Relaxed structures: Mo4S7Te

One point defect at a time was put into Mo4S7Te: S vacancy (site 3 of 7); Mo vacancy (site 3 of 4); Mo vacancy (site 4 of 4). The perfect cell has 36 atoms. Its lattice was held, and the atoms relaxed.

A neutral S vacancy (site 3 of 7) in Mo4S7Te (P3m1), 36-atom cell, relaxed in r2SCAN+D3(BJ):
{"group": "P31m", "cell": {"a": 5.561, "c": 25.14}, "sites": [["Mo", "1a", 0, 0, 0.3795], ["Mo", "1a", 0, 0, 0.8672], ["Mo", "2b", "1/3", "2/3", 0.3795], ["Mo", "2b", "1/3", "2/3", 0.8671], ["Mo", "3c", 0, 0.6628, 0.6224], ["Mo", "3c", 0, 0.6667, 0.1371], ["S", "1a", 0, 0, 0.1971], ["S", "1a", 0, 0, 0.6804], ["S", "2b", "1/3", "2/3", 0.1971], ["S", "2b", "1/3", "2/3", 0.5612], ["S", "2b", "1/3", "2/3", 0.6843], ["S", "3c", 0, 0.6665, 0.9284], ["S", "3c", 0, 0.6666, 0.3182], ["S", "3c", 0, 0.6669, 0.4407], ["S", "3c", 0, 0.667, 0.8058], ["Te", "1a", 0, 0, 0.0594], ["Te", "2b", "1/3", "2/3", 0.0594]]}

A neutral S vacancy (site 3 of 7) in Mo4S7Te (P3m1), 36-atom cell, relaxed in rVV10:
{"group": "P31m", "cell": {"a": 5.65, "c": 25.318}, "sites": [["Mo", "1a", 0, 0, 0.3798], ["Mo", "1a", 0, 0, 0.8667], ["Mo", "2b", "1/3", "2/3", 0.3798], ["Mo", "2b", "1/3", "2/3", 0.8666], ["Mo", "3c", 0, 0.6613, 0.6222], ["Mo", "3c", 0, 0.6667, 0.1376], ["S", "1a", 0, 0, 0.198], ["S", "1a", 0, 0, 0.6803], ["S", "2b", "1/3", "2/3", 0.198], ["S", "2b", "1/3", "2/3", 0.5605], ["S", "2b", "1/3", "2/3", 0.6847], ["S", "3c", 0, 0.6665, 0.9284], ["S", "3c", 0, 0.6667, 0.3181], ["S", "3c", 0, 0.6669, 0.4415], ["S", "3c", 0, 0.6671, 0.8049], ["Te", "1a", 0, 0, 0.0591], ["Te", "2b", "1/3", "2/3", 0.0591]]}

A neutral Mo vacancy (site 3 of 4) in Mo4S7Te (P3m1), 36-atom cell, relaxed in r2SCAN+D3(BJ):
35
Lattice="0 5.561 0 4.8159 -2.7805 0 0 0 -25.1404" pbc="T T T"
S 1.592 0.93 -23.337
S 4.803 0.93 -23.337
S 3.197 3.71 -23.337
Mo 3.197 0.003 -21.795
Mo 1.592 2.783 -21.795
Mo 4.803 2.783 -21.795
S 1.592 0.93 -20.253
S 4.803 0.93 -20.253
S 3.197 3.71 -20.253
S 3.197 0.003 -17.167
S 1.592 2.783 -17.168
S 4.803 2.783 -17.168
Mo 1.592 0.93 -15.627
Mo 4.803 0.93 -15.627
Mo 3.198 3.71 -15.627
S 3.197 0.003 -14.083
S 1.592 2.783 -14.09
S 4.803 2.783 -14.082
S 1.575 1.026 -11.011
S 3.122 3.647 -11.011
S 0.079 3.677 -11.011
Mo 4.803 2.783 -9.838
Mo 1.592 2.783 -9.188
S 1.494 0.899 -8.016
S 3.273 3.641 -8.016
S 0.009 3.811 -8.016
S 3.197 0.003 -4.968
S 1.592 2.783 -4.965
S 4.803 2.783 -4.959
Mo 1.593 0.93 -3.454
Mo 4.802 0.929 -3.454
Mo 3.197 3.711 -3.454
Te 3.197 0.003 -1.501
Te 1.592 2.783 -1.501
Te 4.803 2.783 -1.502

A neutral Mo vacancy (site 3 of 4) in Mo4S7Te (P3m1), 36-atom cell, relaxed in rVV10:
35
Lattice="0 5.6495 0 4.8926 -2.8247 0 0 0 -25.318" pbc="T T T"
S 1.617 0.945 -23.496
S 4.879 0.945 -23.496
S 3.248 3.769 -23.496
Mo 3.248 0.003 -21.934
Mo 1.617 2.828 -21.934
Mo 4.879 2.828 -21.934
S 1.617 0.945 -20.37
S 4.879 0.945 -20.37
S 3.248 3.769 -20.37
S 3.248 0.003 -17.301
S 1.617 2.828 -17.302
S 4.879 2.828 -17.302
Mo 1.617 0.944 -15.74
Mo 4.879 0.945 -15.74
Mo 3.249 3.769 -15.74
S 3.248 0.003 -14.174
S 1.617 2.828 -14.181
S 4.879 2.828 -14.175
S 1.603 1.04 -11.1
S 0.077 3.734 -11.1
S 3.173 3.709 -11.1
Mo 4.879 2.828 -9.924
Mo 1.617 2.828 -9.241
S 1.522 0.911 -8.066
S 3.325 3.703 -8.066
S 0.006 3.869 -8.066
S 3.248 0.003 -5.028
S 1.617 2.828 -5.023
S 4.879 2.828 -5.018
Mo 1.619 0.944 -3.493
Mo 4.878 0.944 -3.493
Mo 3.248 3.77 -3.493
Te 3.248 0.003 -1.505
Te 1.617 2.828 -1.506
Te 4.879 2.828 -1.506

A neutral Mo vacancy (site 4 of 4) in Mo4S7Te (P3m1), 36-atom cell, spin-polarized, relaxed in r2SCAN+D3(BJ):
{"group": "P31m", "cell": {"a": 5.561, "c": 25.14}, "sites": [["Mo", "1a", 0, 0, 0.6218], ["Mo", "2b", "1/3", "2/3", 0.1449], ["Mo", "2b", "1/3", "2/3", 0.6218], ["Mo", "3c", 0, 0.3334, 0.8657], ["Mo", "3c", 0, 0.3336, 0.3781], ["S", "1a", 0, 0, 0.317], ["S", "1a", 0, 0, 0.4394], ["S", "1a", 0, 0, 0.8044], ["S", "1a", 0, 0, 0.9271], ["S", "2b", "1/3", "2/3", 0.3168], ["S", "2b", "1/3", "2/3", 0.4394], ["S", "2b", "1/3", "2/3", 0.8044], ["S", "2b", "1/3", "2/3", 0.927], ["S", "3c", 0, 0.3333, 0.6831], ["S", "3c", 0, 0.3333, 0.5605], ["S", "3c", 0, 0.3356, 0.1995], ["Te", "3c", 0, 0.3267, 0.0614]]}

A neutral Mo vacancy (site 4 of 4) in Mo4S7Te (P3m1), 36-atom cell, spin-polarized, relaxed in rVV10:
{"group": "P31m", "cell": {"a": 5.65, "c": 25.318}, "sites": [["Mo", "1a", 0, 0, 0.6219], ["Mo", "2b", "1/3", "2/3", 0.1452], ["Mo", "2b", "1/3", "2/3", 0.6219], ["Mo", "3c", 0, 0.3335, 0.8652], ["Mo", "3c", 0, 0.3335, 0.3786], ["S", "1a", 0, 0, 0.317], ["S", "1a", 0, 0, 0.4402], ["S", "1a", 0, 0, 0.8036], ["S", "1a", 0, 0, 0.9271], ["S", "2b", "1/3", "2/3", 0.3168], ["S", "2b", "1/3", "2/3", 0.4402], ["S", "2b", "1/3", "2/3", 0.8035], ["S", "2b", "1/3", "2/3", 0.9269], ["S", "3c", 0, 0.3333, 0.6836], ["S", "3c", 0, 0.3333, 0.5602], ["S", "3c", 0, 0.3345, 0.1998], ["Te", "3c", 0, 0.3279, 0.0606]]}
